Relaxed structures: RuCuAl4

One point defect at a time was put into RuCuAl4: Ru-on-Al antisite; Cu vacancy; Ru vacancy. The perfect cell has 24 atoms. Its lattice was held, and the atoms relaxed.

A neutral Cu vacancy in RuCuAl4 (P4/mmm), 24-atom cell, relaxed in PBEsol (VASP):
{"group": "I4/mmm", "cell": {"a": 8.542, "c": 10.781}, "sites": [["Al", "16n", 0, 0.2433, 0.1248], ["Al", "16n", 0, 0.2518, 0.3722], ["Cu", "2b", 0, 0, 0.5], ["Cu", "4c", 0, 0.5, 0], ["Ru", "4d", 0, 0.5, 0.25], ["Ru", "4e", 0, 0, 0.254]]}

A neutral Ru vacancy in RuCuAl4 (P4/mmm), 24-atom cell, relaxed in PBEsol (VASP):
{"group": "I4/mmm", "cell": {"a": 8.542, "c": 10.781}, "sites": [["Al", "16n", 0, 0.2428, 0.1216], ["Al", "16n", 0, 0.2501, 0.3759], ["Cu", "4d", 0, 0.5, 0.25], ["Cu", "4e", 0, 0, 0.2469], ["Ru", "2b", 0, 0, 0.5], ["Ru", "4c", 0, 0.5, 0]]}
